Relaxed structures: Co4Pd

Films of Co4Pd with (010) faces were cut to different thicknesses. Each has the bulk's composition, and bare surfaces. The in-plane lattice was held at the bulk's, and all atoms relaxed.

The (010) surface of Co4Pd (Immm), 3.5 Å film, spin-polarized, relaxed in PBE (VASP):
10
Lattice="13.0195 0 0 0 2.5858 0 0 0 14.766" pbc="T T F"
Pd 0 1.293 6.182
Co 2.726 1.293 6.555
Co 10.294 1.293 6.555
Co 5.188 1.293 6.827
Co 7.831 1.293 6.827
Co 1.322 0 7.939
Co 11.698 0 7.939
Co 3.784 0 8.211
Co 9.235 0 8.211
Pd 6.51 0 8.584

The (010) surface of Co4Pd (Immm), 5.3 Å film, spin-polarized, relaxed in PBE (VASP):
15
Lattice="13.0195 0 0 0 2.5858 0 0 0 16.532" pbc="T T F"
Pd 0 1.293 6.47
Co 5.029 1.293 6.535
Co 7.991 1.293 6.535
Co 2.657 1.293 6.598
Co 10.362 1.293 6.598
Co 1.423 0 8.266
Co 3.873 0 8.266
Pd 6.51 0 8.266
Co 9.147 0 8.266
Co 11.597 0 8.266
Co 2.657 1.293 9.934
Co 10.362 1.293 9.934
Co 5.029 1.293 9.997
Co 7.991 1.293 9.997
Pd 0 1.293 10.062

The (010) surface of Co4Pd (Immm), 7.1 Å film, spin-polarized, relaxed in PBE (VASP):
20
Lattice="13.0195 0 0 0 2.5858 0 0 0 18.2979" pbc="T T F"
Pd 0 1.293 6.465
Co 5.008 1.293 6.545
Co 8.011 1.293 6.545
Co 2.659 1.293 6.618
Co 10.36 1.293 6.618
Co 1.408 0 8.225
Pd 6.51 0 8.196
Co 11.611 0 8.225
Co 3.874 0 8.268
Co 9.145 0 8.268
Co 2.635 1.293 10.03
Co 10.384 1.293 10.03
Pd 0 1.293 10.102
Co 5.102 1.293 10.073
Co 7.918 1.293 10.073
Co 3.85 0 11.68
Co 9.169 0 11.68
Co 1.501 0 11.753
Pd 6.51 0 11.833
Co 11.518 0 11.753
